Relaxed structures from a DFT study of Gd on Y's site in Y2O3 (Ia-3)

They can include metastable forms and reference structures, such as a clean host or a free molecule. Learned potentials proposed many of the starting structures, and made any amorphous part.

A periodic cell (GdO96Y63, charge +2), relaxed in r2SCAN:
160
Lattice="-10.6087 -10.6087 0 -10.6087 0 -10.6087 0 -10.6087 -10.6087" pbc="T T T"
O -12.079 -11.992 -20.168
O -14.874 -14.425 -19.84
O -17.293 -16.963 -19.731
O -9.555 -11.115 -19.131
Y -13.617 -15.924 -18.563
Y -12.95 -10.609 -18.565
Y -10.717 -7.905 -18.301
Y -15.937 -13.264 -18.233
O -9.556 -10.103 -18
O -17.305 -14.892 -17.402
O -14.564 -11.656 -17.412
O -17.022 -19.685 -17.268
O -14.877 -17.419 -17.289
O -11.738 -12.137 -17.263
O -19.756 -17.446 -17.003
O -14.436 -14.545 -16.964
O -12.079 -9.226 -16.962
Y -13.25 -18.223 -15.913
Y -15.898 -15.9 -15.919
Y -10.608 -15.922 -15.901
Y -18.572 -13.612 -15.91
Y -13.312 -12.947 -15.902
Y -10.702 -10.683 -15.879
Y -10.615 -5.321 -15.908
Y -7.871 -8.216 -15.813
O -14.404 -19.839 -14.855
O -12.108 -14.539 -14.868
O -9.135 -11.984 -14.9
O -14.424 -9.232 -14.882
O -17.399 -17.276 -14.85
O -9.56 -9.122 -14.664
O -11.65 -17.408 -14.534
O -16.955 -14.425 -14.538
O -14.877 -12.093 -14.537
O -11.658 -6.803 -14.543
O -14.533 -16.954 -14.42
O -19.844 -14.885 -14.416
O -9.225 -14.867 -14.416
O -11.998 -11.662 -14.421
O -6.661 -9.543 -14.398
Y -15.876 -18.557 -13.573
Y -10.608 -13.281 -13.601
Y -18.223 -15.913 -13.261
Y -12.917 -15.913 -13.261
Y -13.607 -10.596 -13.27
Y -8.298 -10.622 -13.277
Y -2.998 -10.622 -13.252
Y -12.92 -5.304 -13.261
Y -10.608 -18.545 -12.921
Y -15.876 -13.269 -12.948
Y -5.308 -13.264 -12.912
Y -10.607 -7.954 -12.94
O -11.998 -20.164 -12.101
O -9.225 -16.959 -12.106
O -14.533 -14.872 -12.102
O -17.269 -11.674 -12.123
O -6.691 -11.653 -12.116
O -11.978 -9.555 -12.126
O -9.235 -6.332 -12.106
O -11.65 -14.418 -11.988
O -9.562 -12.1 -12.004
O -14.86 -9.117 -11.993
O -4.269 -9.124 -11.985
O -6.346 -6.792 -11.983
O -11.659 -3.805 -11.98
O -20.169 -12.096 -11.858
O -12.108 -17.287 -11.654
O -17.399 -14.55 -11.672
O -6.795 -14.536 -11.652
O -14.403 -11.986 -11.667
O -9.113 -9.222 -11.705
O -12.08 -6.678 -11.655
O -3.815 -11.986 -11.64
Y -18.48 -13.001 -10.708
Y -15.872 -10.604 -10.653
Y -10.702 -21.143 -10.643
Y -7.951 -18.218 -10.62
Y -10.608 -15.904 -10.621
Y -13.25 -13.603 -10.608
Y -7.961 -12.922 -10.612
Y -10.603 -10.612 -10.62
Y -5.325 -10.608 -10.604
Y -13.241 -8.298 -10.614
Y -2.703 -8.27 -10.62
Y -7.964 -7.605 -10.612
Y -10.615 -5.287 -10.614
Y -5.289 -5.317 -10.603
Y -13.276 -2.995 -10.611
O -9.108 -14.547 -9.558
O -12.092 -11.988 -9.567
O -17.349 -9.226 -9.6
O -6.821 -9.223 -9.565
O -14.417 -6.689 -9.571
O -3.828 -6.672 -9.558
O -9.147 -3.771 -9.518
O -17.021 -12.141 -9.254
O -1.129 -9.081 -9.259
O -9.582 -17.415 -9.249
O -14.877 -14.407 -9.233
O -6.359 -12.102 -9.236
O -11.638 -9.11 -9.24
O -9.566 -6.747 -9.234
O -11.988 -14.875 -9.118
O -9.236 -11.656 -9.124
O -14.533 -9.578 -9.118
O -3.955 -9.561 -9.109
O -6.696 -6.325 -9.119
O -12.001 -4.268 -9.099
Y -10.604 -13.27 -8.297
Y -5.329 -7.953 -8.289
Y -15.887 -7.928 -8.324
Y -10.717 -2.704 -8.221
Y -8.306 -15.937 -7.965
Gd -18.008 -10.609 -7.957
Y -12.899 -10.608 -7.957
Y -7.628 -10.608 -7.957
Y -3.009 -5.294 -7.958
Y -8.306 -5.281 -7.948
Y -10.604 -7.948 -7.615
Y -5.279 -2.681 -7.59
O -14.533 -11.64 -6.795
O -9.237 -9.562 -6.789
O -11.988 -6.342 -6.796
O -1.392 -6.341 -6.815
O -6.685 -4.254 -6.79
O -9.566 -14.471 -6.679
O -11.639 -12.107 -6.673
O -6.359 -9.116 -6.677
O -4.265 -6.793 -6.682
O -9.582 -3.803 -6.664
O -9.107 -6.671 -6.354
O -6.821 -11.995 -6.349
O -12.092 -9.229 -6.346
O -3.808 -3.92 -6.342
O -6.74 -1.382 -6.313
Y -13.241 -12.919 -5.299
Y -10.603 -10.605 -5.293
Y -5.326 -10.609 -5.309
Y -7.961 -8.296 -5.301
Y -2.667 -7.614 -5.302
Y -5.306 -5.309 -5.295
Y -7.951 -2.999 -5.293
Y -5.264 -0.005 -5.26
O -6.795 -6.681 -4.261
O -1.471 -3.93 -4.259
O -9.113 -11.996 -4.209
O -9.562 -9.117 -3.91
O -6.346 -3.809 -3.923
O -4.252 -1.492 -3.92
O -11.978 -11.662 -3.787
O -6.691 -9.564 -3.797
O -3.924 -6.348 -3.811
Y -10.607 -13.264 -2.974
Y -5.308 -7.953 -3
Y -7.607 -5.304 -2.652
Y -8.298 -10.596 -2.636
O -3.924 -4.261 -1.493
O -6.346 -6.8 -1.381
O -9.135 -9.234 -1.014
Y -5.307 -5.3 -0.009

A periodic cell (GdO96Y63, charge -2), relaxed in r2SCAN:
160
Lattice="-10.6087 -10.6087 0 -10.6087 0 -10.6087 0 -10.6087 -10.6087" pbc="T T T"
Y -21.102 -21.096 -21.094
O -12.095 -11.98 -20.136
O -14.87 -14.414 -19.835
O -17.306 -16.939 -19.705
Y -13.61 -15.907 -18.565
Y -12.93 -10.606 -18.557
Y -10.468 -8.073 -18.307
Y -15.916 -13.263 -18.216
O -17.295 -14.857 -17.394
O -14.547 -11.658 -17.397
O -16.934 -19.699 -17.29
O -14.857 -17.396 -17.289
O -11.66 -12.115 -17.263
O -9.21 -9.648 -17.213
O -19.712 -17.303 -16.934
O -14.426 -14.535 -16.948
O -12.089 -9.25 -16.944
Y -13.264 -18.219 -15.908
Y -15.926 -15.922 -15.919
Y -10.605 -15.911 -15.904
Y -18.572 -13.607 -15.903
Y -13.263 -12.922 -15.908
Y -10.628 -10.609 -15.867
Y -7.956 -8.313 -15.898
O -14.41 -19.837 -14.857
O -17.399 -17.29 -14.851
O -12.104 -14.541 -14.872
O -14.413 -9.231 -14.881
O -9.122 -12.002 -14.832
O -11.66 -17.401 -14.541
O -16.954 -14.423 -14.532
O -14.878 -12.102 -14.538
O -9.567 -9.118 -14.476
O -11.649 -6.798 -14.523
O -14.538 -16.949 -14.421
O -19.841 -14.867 -14.408
O -9.233 -14.887 -14.403
O -12.001 -11.683 -14.385
O -6.678 -9.567 -14.404
Y -15.908 -18.568 -13.603
Y -10.607 -13.27 -13.594
Y -18.221 -15.913 -13.258
Y -12.924 -15.911 -13.257
Y -13.601 -10.605 -13.266
Y -8.302 -10.612 -13.251
Y -12.918 -5.301 -13.257
Y -2.975 -10.601 -13.238
Y -10.608 -18.56 -12.923
Y -15.913 -13.262 -12.918
Y -5.303 -13.261 -12.912
Y -10.607 -7.953 -12.902
O -11.98 -20.139 -12.084
O -9.253 -16.949 -12.079
O -14.543 -14.877 -12.097
O -17.27 -11.661 -12.113
O -6.682 -11.65 -12.094
O -11.978 -9.567 -12.098
O -9.226 -6.348 -12.095
O -11.684 -14.391 -11.993
O -20.142 -12.088 -11.977
O -9.569 -12.103 -11.971
O -14.835 -9.119 -11.998
O -4.276 -9.122 -11.983
O -6.344 -6.803 -11.979
O -11.646 -3.812 -11.977
O -12.118 -17.266 -11.655
O -17.403 -14.546 -11.655
O -14.391 -11.999 -11.679
O -6.8 -14.528 -11.642
O -3.814 -11.982 -11.639
O -9.11 -9.232 -11.63
O -12.102 -6.68 -11.645
Y -10.612 -15.876 -10.616
Y -13.272 -13.6 -10.599
Y -18.566 -12.932 -10.606
Y -7.955 -12.909 -10.601
Y -15.875 -10.624 -10.611
Y -10.608 -10.606 -10.602
Y -5.306 -10.605 -10.602
Y -13.257 -8.301 -10.607
Y -2.662 -8.289 -10.608
Y -7.956 -7.609 -10.601
Y -10.608 -5.306 -10.602
Y -5.305 -5.3 -10.597
Y -13.247 -2.975 -10.597
Y -8.08 -18.308 -10.459
O -17.221 -9.189 -9.668
O -9.119 -14.483 -9.56
O -12.105 -11.976 -9.562
O -6.808 -9.227 -9.561
O -14.412 -6.678 -9.564
O -3.824 -6.673 -9.558
O -9.108 -3.967 -9.569
O -16.945 -12.096 -9.255
O -9.664 -17.229 -9.193
O -14.885 -14.412 -9.226
O -6.35 -12.098 -9.22
O -11.637 -9.109 -9.226
O -1.17 -9.09 -9.206
O -9.568 -6.808 -9.223
O -12.003 -14.834 -9.114
O -9.233 -11.634 -9.105
O -14.487 -9.567 -9.113
O -3.967 -9.572 -9.101
O -6.689 -6.346 -9.109
O -11.992 -4.276 -9.12
O -9.224 -1.179 -9.097
Y -10.612 -13.255 -8.296
Y -5.307 -7.951 -8.296
Y -15.907 -7.949 -8.313
Y -10.621 -2.664 -8.286
Gd -18.319 -10.452 -8.082
Y -8.321 -15.909 -7.95
Y -7.612 -10.604 -7.95
Y -12.91 -10.605 -7.948
Y -8.302 -5.305 -7.947
Y -2.985 -5.302 -7.945
Y -10.607 -7.955 -7.604
Y -5.333 -2.621 -7.606
O -14.53 -11.646 -6.794
O -9.23 -9.565 -6.802
O -11.985 -6.342 -6.798
O -1.381 -6.33 -6.794
O -6.687 -4.265 -6.792
O -9.571 -14.411 -6.672
O -11.651 -12.099 -6.675
O -6.349 -9.113 -6.682
O -4.264 -6.798 -6.679
O -9.563 -3.82 -6.669
O -6.805 -11.983 -6.339
O -12.101 -9.224 -6.343
O -9.116 -6.686 -6.342
O -3.818 -3.919 -6.34
O -6.783 -1.39 -6.304
Y -13.264 -12.915 -5.296
Y -10.607 -10.607 -5.3
Y -5.302 -10.602 -5.299
Y -7.954 -8.3 -5.299
Y -2.62 -7.614 -5.329
Y -5.303 -5.302 -5.297
Y -0.01 -5.326 -5.322
Y -7.948 -2.986 -5.293
Y -5.325 -0.007 -5.316
O -9.123 -11.988 -4.27
O -6.799 -6.684 -4.258
O -1.494 -3.921 -4.248
O -9.575 -9.105 -3.96
O -6.346 -3.822 -3.91
O -4.25 -1.492 -3.913
O -11.982 -11.644 -3.806
O -6.676 -9.562 -3.816
O -3.919 -6.347 -3.813
Y -10.603 -13.244 -2.97
Y -5.304 -7.949 -2.978
Y -8.293 -10.612 -2.654
Y -7.615 -5.335 -2.612
O -3.923 -4.252 -1.489
O -6.333 -6.8 -1.373
O -9.093 -9.209 -1.162
Y -5.327 -5.327 -0.006

A periodic cell (GdO96Y63, charge -1, atomic moments summing to 0.6 μB), relaxed in r2SCAN:
160
Lattice="-10.6087 -10.6087 0 -10.6087 0 -10.6087 0 -10.6087 -10.6087" pbc="T T T"
Y -21.139 -21.143 -21.137
O -12.093 -11.983 -20.155
O -14.869 -14.421 -19.836
O -17.299 -16.96 -19.705
Y -13.606 -15.915 -18.566
Y -12.923 -10.612 -18.562
Y -10.527 -8.027 -18.271
Y -15.913 -13.266 -18.217
O -17.29 -14.867 -17.399
O -14.539 -11.66 -17.402
O -16.947 -19.698 -17.286
O -14.857 -17.403 -17.289
O -11.657 -12.115 -17.275
O -9.228 -9.61 -17.276
O -19.708 -17.302 -16.951
O -14.421 -14.54 -16.953
O -12.093 -9.246 -16.952
Y -13.259 -18.223 -15.912
Y -15.917 -15.923 -15.916
Y -18.567 -13.612 -15.909
Y -13.261 -12.925 -15.91
Y -15.909 -10.609 -15.91
Y -10.62 -10.615 -15.884
Y -7.959 -8.311 -15.895
Y -10.61 -5.323 -15.924
O -14.412 -19.842 -14.864
O -17.4 -17.294 -14.858
O -12.099 -14.543 -14.873
O -14.412 -9.235 -14.876
O -9.115 -11.999 -14.848
O -11.653 -17.409 -14.538
O -16.953 -14.427 -14.534
O -14.874 -12.106 -14.537
O -9.568 -9.122 -14.494
O -11.647 -6.803 -14.53
O -14.534 -16.959 -14.42
O -19.837 -14.874 -14.413
O -9.228 -14.884 -14.41
O -11.995 -11.675 -14.398
O -6.679 -9.572 -14.41
Y -15.909 -18.573 -13.604
Y -10.605 -13.27 -13.601
Y -18.218 -15.919 -13.259
Y -12.918 -15.916 -13.26
Y -13.601 -10.612 -13.264
Y -8.301 -10.613 -13.253
Y -12.914 -5.307 -13.261
Y -2.98 -10.609 -13.248
Y -10.606 -18.569 -12.921
Y -15.91 -13.268 -12.918
Y -5.301 -13.268 -12.913
Y -10.606 -7.958 -12.906
O -11.976 -20.162 -12.088
O -9.24 -16.96 -12.086
O -14.537 -14.88 -12.098
O -17.277 -11.664 -12.11
O -6.679 -11.657 -12.101
O -11.981 -9.571 -12.1
O -9.226 -6.351 -12.097
O -11.667 -14.407 -11.993
O -20.157 -12.095 -11.979
O -9.565 -12.107 -11.98
O -14.846 -9.122 -11.994
O -4.265 -9.125 -11.987
O -6.342 -6.806 -11.981
O -11.649 -3.816 -11.983
O -12.109 -17.283 -11.656
O -17.403 -14.547 -11.655
O -14.399 -12.001 -11.669
O -12.103 -6.685 -11.65
O -6.798 -14.538 -11.645
O -3.81 -11.99 -11.648
O -9.111 -9.234 -11.636
Y -10.611 -15.894 -10.614
Y -13.264 -13.608 -10.604
Y -18.566 -12.935 -10.61
Y -7.952 -12.915 -10.604
Y -15.886 -10.624 -10.613
Y -10.606 -10.612 -10.605
Y -5.303 -10.612 -10.607
Y -13.255 -8.307 -10.607
Y -2.656 -8.299 -10.611
Y -7.954 -7.614 -10.603
Y -15.928 -5.323 -10.608
Y -10.609 -5.31 -10.606
Y -5.302 -5.306 -10.601
Y -13.252 -2.987 -10.602
Y -8.024 -18.278 -10.524
O -9.115 -14.507 -9.565
O -12.101 -11.987 -9.563
O -17.278 -9.216 -9.624
O -6.8 -9.232 -9.564
O -14.414 -6.684 -9.567
O -3.814 -6.681 -9.561
O -9.111 -3.959 -9.569
O -9.617 -17.293 -9.216
O -14.874 -14.421 -9.227
O -16.949 -12.109 -9.249
O -6.345 -12.104 -9.226
O -11.64 -9.117 -9.227
O -1.127 -9.101 -9.216
O -9.566 -6.807 -9.226
O -11.993 -14.854 -9.113
O -9.228 -11.646 -9.11
O -14.5 -9.573 -9.115
O -3.948 -9.575 -9.109
O -6.683 -6.35 -9.11
O -11.99 -4.273 -9.12
O -9.229 -1.145 -9.107
Y -10.607 -13.261 -8.298
Y -15.899 -7.96 -8.309
Y -5.302 -7.958 -8.299
Y -10.616 -2.667 -8.292
Y -8.31 -15.91 -7.955
Y -12.909 -10.611 -7.951
Y -7.607 -10.61 -7.953
Gd -18.277 -10.526 -8.027
Y -8.299 -5.308 -7.951
Y -2.984 -5.31 -7.95
Y -10.604 -7.96 -7.606
Y -5.318 -2.638 -7.612
O -14.531 -11.651 -6.796
O -9.227 -9.571 -6.799
O -1.367 -6.354 -6.804
O -11.982 -6.347 -6.799
O -6.682 -4.264 -6.794
O -9.567 -14.421 -6.677
O -11.651 -12.107 -6.678
O -6.344 -9.117 -6.682
O -4.258 -6.801 -6.681
O -9.561 -3.821 -6.673
O -6.8 -11.989 -6.342
O -12.098 -9.232 -6.344
O -9.111 -6.689 -6.343
O -3.811 -3.927 -6.343
O -6.796 -1.377 -6.339
Y -13.262 -12.92 -5.3
Y -10.606 -10.614 -5.302
Y -7.951 -8.306 -5.301
Y -2.631 -7.619 -5.32
Y -10.602 -5.308 -5.299
Y -5.301 -5.308 -5.299
Y -7.949 -2.992 -5.3
Y -5.314 -0.004 -5.314
O -9.118 -11.995 -4.266
O -6.796 -6.689 -4.256
O -1.491 -3.929 -4.258
O -9.569 -9.116 -3.947
O -6.345 -3.82 -3.917
O -4.257 -1.496 -3.921
O -11.983 -11.654 -3.809
O -6.675 -9.568 -3.814
O -3.92 -6.351 -3.81
Y -10.604 -13.256 -2.981
Y -5.303 -7.957 -2.983
Y -8.293 -10.618 -2.655
Y -7.613 -5.328 -2.628
O -3.924 -4.265 -1.49
O -6.347 -6.811 -1.366
O -9.095 -9.223 -1.125

A periodic cell (GdO48Y31, charge +2), relaxed in HSE06:
80
Lattice="0 0 -10.6087 0 10.6087 0 10.6087 0 0" pbc="T T T"
O 3.877 1.403 -9.612
O 6.792 3.931 -9.563
O 9.168 9.223 -9.559
O 1.481 6.829 -9.513
O 9.502 1.536 -9.27
O 4.206 9.067 -9.269
O 1.042 3.86 -9.25
O 6.357 6.8 -9.229
O 6.672 1.035 -9.116
O 3.923 4.278 -9.132
O 9.23 6.339 -9.101
O 1.054 10.112 -8.515
Y 5.323 2.69 -8.317
Y 10.518 7.891 -8.218
Gd 3.221 0 -7.956
Y 8.305 0 -7.956
Y 2.31 5.304 -7.956
Y 7.6 5.304 -7.956
Y 10.517 2.718 -7.695
Y 5.322 7.918 -7.594
O 1.053 0.496 -7.398
O 9.23 4.27 -6.809
O 3.923 6.33 -6.78
O 6.672 9.573 -6.797
O 6.356 3.809 -6.682
O 1.042 6.748 -6.662
O 4.205 1.541 -6.642
O 9.501 9.072 -6.643
O 9.169 1.385 -6.352
O 1.481 3.779 -6.4
O 6.793 6.678 -6.349
O 3.877 9.206 -6.299
Y 7.968 2.995 -5.302
Y 0.009 5.28 -5.284
Y 5.333 5.309 -5.299
Y 2.666 7.595 -5.287
Y 7.938 8.268 -5.286
Y 10.533 10.53 -5.257
Y 5.342 10.604 -5.258
Y 2.749 2.399 -5.193
O 6.822 1.378 -4.254
O 9.149 6.674 -4.254
O 3.839 3.94 -4.237
O 1.485 9.221 -4.234
O 1.069 1.479 -4.037
O 9.575 3.808 -3.93
O 4.279 6.789 -3.924
O 6.37 9.129 -3.918
O 3.951 1.071 -3.775
O 6.705 4.26 -3.813
O 1.397 6.336 -3.804
O 9.243 9.547 -3.796
Y 5.353 2.663 -2.97
Y 0.014 7.932 -2.975
Y 2.323 0.001 -2.651
Y 7.624 0 -2.651
Y 3.021 5.303 -2.652
Y 8.317 5.305 -2.652
Y 0.016 2.677 -2.329
Y 5.354 7.945 -2.333
O 9.243 1.062 -1.508
O 1.396 4.274 -1.498
O 6.705 6.349 -1.489
O 3.95 9.537 -1.528
O 6.37 1.481 -1.385
O 4.28 3.821 -1.378
O 9.575 6.8 -1.373
O 1.07 9.129 -1.266
O 1.484 1.387 -1.068
O 9.148 3.934 -1.05
O 3.838 6.669 -1.067
O 6.822 9.231 -1.048
Y 2.749 8.211 -0.109
Y 5.341 0.005 -0.046
Y 10.533 0.077 -0.047
Y 7.938 2.341 -0.016
Y 2.667 3.013 -0.017
Y 0.007 5.328 -0.018
Y 5.333 5.301 -0.003
Y 7.968 7.614 -0.002

A periodic cell (GdO48Y31), relaxed in HSE06:
80
Lattice="0 0 -10.6087 0 10.6087 0 10.6087 0 0" pbc="T T T"
O 3.836 1.394 -9.589
O 6.796 3.924 -9.57
O 1.488 6.68 -9.569
O 9.107 9.226 -9.567
O 4.273 9.09 -9.252
O 9.565 1.489 -9.232
O 1.044 3.812 -9.23
O 6.352 6.79 -9.23
O 6.685 1.042 -9.122
O 3.925 4.262 -9.121
O 9.226 6.343 -9.123
O 1.352 9.545 -9.145
Y 5.311 2.656 -8.308
Y 10.599 7.949 -8.309
Gd 2.993 0 -7.958
Y 8.303 0.001 -7.959
Y 2.303 5.305 -7.959
Y 7.607 5.303 -7.959
Y 10.597 2.661 -7.609
Y 5.31 7.951 -7.609
O 1.352 1.065 -6.774
O 9.226 4.267 -6.793
O 3.925 6.345 -6.797
O 6.685 9.567 -6.798
O 4.271 1.52 -6.667
O 6.35 3.819 -6.687
O 1.043 6.797 -6.688
O 9.563 9.119 -6.686
O 6.797 6.684 -6.35
O 9.107 1.383 -6.349
O 1.488 3.929 -6.349
O 3.836 9.214 -6.329
Y 5.31 0.006 -5.302
Y 10.597 0.004 -5.298
Y 2.647 2.312 -5.295
Y 7.954 3.006 -5.305
Y 0 5.307 -5.306
Y 5.305 5.306 -5.305
Y 2.652 7.603 -5.303
Y 7.954 8.306 -5.306
O 6.797 1.384 -4.258
O 3.814 3.928 -4.261
O 9.116 6.685 -4.265
O 1.488 9.229 -4.268
O 1.04 1.491 -3.918
O 9.566 3.815 -3.925
O 4.262 6.794 -3.924
O 6.348 9.121 -3.926
O 3.924 1.045 -3.811
O 6.684 4.262 -3.814
O 1.379 6.348 -3.815
O 9.224 9.564 -3.813
Y 5.303 2.654 -3.001
Y 10.606 7.956 -3.006
Y 2.302 0 -2.655
Y 7.607 -0.001 -2.653
Y 3 5.304 -2.655
Y 8.304 5.306 -2.656
Y 10.607 2.653 -2.303
Y 5.306 7.956 -2.307
O 9.225 1.046 -1.497
O 1.379 4.262 -1.494
O 6.683 6.346 -1.494
O 3.923 9.563 -1.498
O 6.348 1.491 -1.384
O 4.261 3.817 -1.383
O 9.565 6.793 -1.384
O 1.04 9.117 -1.391
O 1.488 1.378 -1.041
O 9.115 3.924 -1.047
O 3.813 6.682 -1.05
O 6.798 9.225 -1.05
Y 7.957 2.302 -0.002
Y 2.652 3.006 -0.007
Y 5.304 5.306 -0.002
Y 10.607 5.302 -0.002
Y 7.955 7.604 -0.005
Y 2.648 8.297 -0.013
Y 5.311 10.604 -0.009
Y 10.596 10.604 -0.011

A periodic cell (GdO48Y31, charge -1, net moment 1 μB), relaxed in HSE06:
80
Lattice="0 0 -10.6087 0 10.6087 0 10.6087 0 0" pbc="T T T"
Y 0.068 0.069 -10.547
Y 2.582 2.944 -10.533
O 3.947 1.403 -9.655
O 6.792 3.927 -9.577
O 1.487 6.683 -9.583
O 9.117 9.236 -9.561
O 4.268 9.103 -9.266
O 9.492 1.505 -9.23
O 0.986 3.921 -9.228
O 6.341 6.794 -9.239
O 6.693 1.032 -9.129
O 3.911 4.259 -9.117
O 9.213 6.354 -9.139
O 1.363 9.467 -9.133
Y 5.316 2.654 -8.328
Y 10.592 7.944 -8.312
Gd 2.938 0.091 -8.044
Y 2.291 5.306 -7.968
Y 7.614 5.303 -7.966
Y 8.298 10.606 -7.965
Y 0.082 2.583 -7.672
Y 5.286 7.966 -7.62
O 9.236 4.26 -6.814
O 3.92 6.351 -6.802
O 6.677 9.561 -6.805
O 1.367 1.005 -6.669
O 4.273 1.527 -6.688
O 6.359 3.819 -6.699
O 1.042 6.789 -6.689
O 9.554 9.107 -6.681
O 9.122 1.37 -6.36
O 1.5 3.913 -6.357
O 6.788 6.682 -6.357
O 3.818 9.224 -6.341
Y 5.294 -0.001 -5.324
Y 2.647 2.297 -5.299
Y 7.972 2.997 -5.334
Y 5.298 5.296 -5.319
Y 10.605 5.288 -5.328
Y 2.652 7.609 -5.31
Y 7.949 8.296 -5.314
Y 10.59 10.605 -5.285
O 6.803 1.378 -4.276
O 3.817 3.92 -4.259
O 9.116 6.677 -4.275
O 1.479 9.214 -4.26
O 1.034 1.487 -3.917
O 9.563 3.811 -3.94
O 4.261 6.783 -3.933
O 6.345 9.116 -3.938
O 3.929 1.042 -3.823
O 6.684 4.259 -3.83
O 1.378 6.335 -3.816
O 9.217 9.541 -3.806
Y 5.306 2.65 -3.002
Y 0.002 7.954 -2.998
Y 7.622 0 -2.661
Y 8.297 5.302 -2.668
Y 2.306 10.599 -2.663
Y 2.996 5.28 -2.645
Y -0.001 2.65 -2.316
Y 5.304 7.947 -2.323
O 9.239 1.054 -1.491
O 1.371 4.254 -1.488
O 6.679 6.34 -1.502
O 3.935 9.549 -1.514
O 6.364 1.478 -1.404
O 4.26 3.802 -1.383
O 9.546 6.805 -1.399
O 1.054 9.124 -1.384
O 1.505 1.384 -1.12
O 9.106 3.932 -1.064
O 3.812 6.671 -1.059
O 6.811 9.215 -1.077
Y 7.954 2.304 -0.017
Y 5.289 5.288 -0.013
Y 10.602 5.319 -0.019
Y 7.956 7.616 -0.008
Y 2.647 8.287 -0.018
Y 5.331 10.592 -0.021

A periodic cell (GdO48Y31, charge -2), relaxed in HSE06:
80
Lattice="0 0 -10.6087 0 10.6087 0 10.6087 0 0" pbc="T T T"
Y 0.109 0.111 -10.505
Y 2.525 2.9 -10.464
O 4.004 1.424 -9.708
O 6.787 3.932 -9.58
O 1.489 6.684 -9.589
O 9.115 9.238 -9.543
O 4.275 9.108 -9.277
O 9.453 1.511 -9.226
O 0.934 3.98 -9.211
O 6.335 6.804 -9.241
O 6.693 1.027 -9.127
O 3.9 4.271 -9.121
O 9.203 6.365 -9.144
O 1.367 9.429 -9.128
Y 5.309 2.657 -8.339
Y 10.591 7.942 -8.309
Gd 2.898 0.158 -8.101
Y 8.296 0.002 -7.963
Y 2.279 5.3 -7.966
Y 7.609 5.307 -7.967
Y 0.152 2.527 -7.719
Y 5.267 7.979 -7.617
O 9.21 4.301 -6.796
O 3.916 6.344 -6.799
O 6.678 9.556 -6.805
O 4.287 1.523 -6.696
O 6.353 3.821 -6.703
O 1.038 6.783 -6.685
O 9.549 9.098 -6.672
O 1.386 0.955 -6.612
O 9.129 1.361 -6.357
O 6.779 6.686 -6.355
O 1.497 3.902 -6.346
O 3.837 9.196 -6.295
Y 7.985 2.998 -5.353
Y 2.648 2.285 -5.305
Y 5.295 5.292 -5.322
Y 10.601 5.274 -5.334
Y 2.65 7.604 -5.306
Y 7.947 8.292 -5.31
Y 5.287 10.603 -5.336
Y 10.586 10.604 -5.274
O 6.814 1.376 -4.282
O 3.819 3.916 -4.266
O 9.114 6.676 -4.272
O 1.474 9.203 -4.249
O 1.028 1.489 -3.916
O 9.557 3.81 -3.939
O 4.263 6.773 -3.929
O 6.349 9.114 -3.938
O 3.933 1.039 -3.827
O 6.688 4.26 -3.839
O 1.375 6.329 -3.806
O 9.216 9.531 -3.796
Y 5.31 2.649 -3.007
Y 0.005 7.954 -2.989
Y 7.632 0.004 -2.66
Y 8.293 5.305 -2.671
Y 2.308 10.599 -2.664
Y 2.998 5.26 -2.633
Y 0.002 2.653 -2.318
Y 5.307 7.945 -2.326
O 9.242 1.072 -1.492
O 1.361 4.258 -1.481
O 6.678 6.343 -1.503
O 3.944 9.545 -1.522
O 6.375 1.474 -1.414
O 4.302 3.82 -1.409
O 9.535 6.816 -1.4
O 1.072 9.122 -1.383
O 1.511 1.389 -1.159
O 9.097 3.942 -1.068
O 3.812 6.672 -1.065
O 6.822 9.214 -1.086
Y 7.952 2.307 -0.017
Y 5.276 5.282 -0.017
Y 10.6 5.331 -0.024
Y 7.955 7.625 -0.004
Y 2.65 8.285 -0.015
Y 5.342 10.589 -0.023

A periodic cell (GdO48Y31, charge +1, net moment 1 μB), relaxed in HSE06:
80
Lattice="0 0 -10.6087 0 10.6087 0 10.6087 0 0" pbc="T T T"
Y 7.971 2.323 -10.604
O 3.832 1.347 -9.577
O 6.796 3.948 -9.561
O 1.467 6.67 -9.576
O 9.134 9.234 -9.567
O 4.311 8.976 -9.279
O 9.567 1.493 -9.23
O 1.04 3.811 -9.228
O 6.295 6.861 -9.23
O 1.422 9.523 -9.162
O 6.68 1.048 -9.133
O 3.922 4.246 -9.12
O 9.199 6.357 -9.122
Y 5.313 2.664 -8.296
Y 10.597 7.942 -8.304
Y 8.304 0.001 -7.959
Y 2.303 5.298 -7.958
Gd 2.935 0.064 -7.904
Y 7.614 5.299 -7.946
Y 10.584 2.678 -7.613
Y 5.35 7.902 -7.501
O 1.354 1.071 -6.779
O 9.217 4.274 -6.799
O 3.926 6.329 -6.773
O 6.69 9.566 -6.781
O 4.26 1.533 -6.654
O 6.351 3.816 -6.682
O 1.045 6.793 -6.691
O 9.57 9.125 -6.687
O 9.113 1.387 -6.352
O 3.832 9.218 -6.394
O 1.48 3.928 -6.349
O 6.808 6.672 -6.33
Y 5.319 0.021 -5.293
Y 10.585 0.007 -5.288
Y 2.645 2.337 -5.276
Y 7.957 3.004 -5.299
Y 5.302 5.289 -5.283
Y 10.603 5.308 -5.304
Y 2.64 7.598 -5.3
Y 7.969 8.312 -5.294
O 6.795 1.385 -4.259
O 9.116 6.688 -4.261
O 1.493 9.236 -4.277
O 3.812 3.929 -4.248
O 1.041 1.494 -3.922
O 9.563 3.821 -3.926
O 4.258 6.798 -3.924
O 6.347 9.126 -3.924
O 3.926 1.045 -3.806
O 6.682 4.259 -3.806
O 1.378 6.352 -3.819
O 9.226 9.568 -3.815
Y 5.303 2.663 -3.001
Y 10.598 7.95 -3.014
Y 2.302 0.007 -2.662
Y 7.62 0.007 -2.663
Y 2.987 5.301 -2.655
Y 8.297 5.311 -2.651
Y 10.605 2.662 -2.308
Y 5.303 7.958 -2.311
O 9.227 1.051 -1.489
O 1.376 4.261 -1.485
O 6.68 6.36 -1.481
O 3.913 9.558 -1.467
O 6.36 1.511 -1.39
O 4.257 3.814 -1.377
O 9.562 6.802 -1.381
O 1.018 9.122 -1.408
O 3.804 6.677 -1.057
O 1.49 1.379 -1.047
O 9.112 3.928 -1.05
O 6.791 9.248 -1.048
Y 5.341 0.071 -0.077
Y 2.564 8.247 -0.097
Y 10.598 0.012 -0.016
Y 2.641 3 -0.006
Y 5.291 5.301 -0.009
Y 10.591 5.295 -0.001
Y 7.96 7.628 -0.012
